Relaxed structures: HfV4C3

Hydrostatic pressure was applied to HfV4C3. The atoms and the lattice relaxed at each pressure.

HfV4C3 (P63/mmc), at 2.5 GPa, relaxed in r2SCAN (VASP):
{"group": "P6_3/mmc", "cell": {"a": 2.932, "c": 23.759}, "sites": [["C", "2a", 0, 0, 0], ["C", "4f", "1/3", "2/3", 0.6025], ["Hf", "2c", "1/3", "2/3", 0.25], ["V", "4e", 0, 0, 0.1471], ["V", "4f", "1/3", "2/3", 0.0511]]}

HfV4C3 (P63/mmc), at 2.5 GPa, relaxed in PBEsol (VASP):
{"group": "P6_3/mmc", "cell": {"a": 2.906, "c": 23.67}, "sites": [["C", "2a", 0, 0, 0], ["C", "4f", "1/3", "2/3", 0.6022], ["Hf", "2c", "1/3", "2/3", 0.25], ["V", "4e", 0, 0, 0.1468], ["V", "4f", "1/3", "2/3", 0.0512]]}

HfV4C3 (P63/mmc), at 5 GPa, relaxed in r2SCAN (VASP):
{"group": "P6_3/mmc", "cell": {"a": 2.922, "c": 23.669}, "sites": [["C", "2a", 0, 0, 0], ["C", "4f", "1/3", "2/3", 0.6027], ["Hf", "2c", "1/3", "2/3", 0.25], ["V", "4e", 0, 0, 0.1474], ["V", "4f", "1/3", "2/3", 0.0512]]}

HfV4C3 (P63/mmc), at 5 GPa, relaxed in PBEsol (VASP):
{"group": "P6_3/mmc", "cell": {"a": 2.897, "c": 23.575}, "sites": [["C", "2a", 0, 0, 0], ["C", "4f", "1/3", "2/3", 0.6024], ["Hf", "2c", "1/3", "2/3", 0.25], ["V", "4e", 0, 0, 0.1472], ["V", "4f", "1/3", "2/3", 0.0513]]}

HfV4C3 (P63/mmc), at 7.5 GPa, relaxed in r2SCAN (VASP):
{"group": "P6_3/mmc", "cell": {"a": 2.913, "c": 23.584}, "sites": [["C", "2a", 0, 0, 0], ["C", "4f", "1/3", "2/3", 0.6028], ["Hf", "2c", "1/3", "2/3", 0.25], ["V", "4e", 0, 0, 0.1477], ["V", "4f", "1/3", "2/3", 0.0513]]}

HfV4C3 (P63/mmc), at 7.5 GPa, relaxed in PBEsol (VASP):
{"group": "P6_3/mmc", "cell": {"a": 2.888, "c": 23.486}, "sites": [["C", "2a", 0, 0, 0], ["C", "4f", "1/3", "2/3", 0.6025], ["Hf", "2c", "1/3", "2/3", 0.25], ["V", "4e", 0, 0, 0.1475], ["V", "4f", "1/3", "2/3", 0.0514]]}
